Relaxed structures: Hf2Sn2Se3S5

Sheets with different numbers of (001) layers were taken from layered Hf2Sn2Se3S5, stacked as in the bulk. Indices refer to the conventional cell of the ordered crystal (Cm). On the hexagonal axes of the simpler crystal in which S and Se, and Hf and Sn, aren't told apart, (001) is of the type {0001}. Each sheet stands free in vacuum, and its atoms and in-plane lattice relaxed.

A sheet of Hf2Sn2Se3S5 (Cm), 1 layer, relaxed in PBE+D3(BJ) (GPAW):
12
Lattice="7.4639 -0.0094 0 -3.6211 6.408 0 0 0 16.2383" pbc="T T F"
Se 3.753 2.121 6.475
Se 1.982 5.347 6.51
S -0.033 2.095 6.697
S -1.843 5.299 6.697
Sn 1.904 3.198 8.084
Hf 5.628 3.18 8.129
Sn 0.101 6.389 8.084
Hf 0.048 0.027 8.217
S 1.93 1.091 9.576
S 5.647 1.084 9.572
S 3.842 4.279 9.572
Se 0.099 4.283 9.739

A sheet of Hf2Sn2Se3S5 (Cm), 2 layers, relaxed in PBE+D3(BJ) (GPAW):
24
Lattice="7.4744 0.0146 0 -3.6056 6.3807 0 0 0 22.1202" pbc="T T F"
Se 3.792 2.143 6.463
Se 2.029 5.356 6.481
S -0.012 2.098 6.662
S -1.815 5.289 6.662
Hf -1.793 3.196 8.114
Sn 1.92 3.196 8.062
Sn 0.123 6.376 8.062
Hf 0.058 0.033 8.175
S 5.668 1.105 9.537
S 3.871 4.285 9.537
S 1.926 1.088 9.554
Se 0.11 4.271 9.726
Se 3.985 2.252 12.389
Se 2.231 5.47 12.418
S 0.2 2.218 12.6
S -1.602 5.408 12.6
Sn 3.955 0.124 14.011
Hf -1.601 3.304 14.027
Sn 2.147 3.324 14.011
Hf 0.253 0.143 14.102
S 2.135 1.207 15.481
S 5.883 1.229 15.48
S 4.088 4.405 15.48
Se 0.317 4.388 15.654
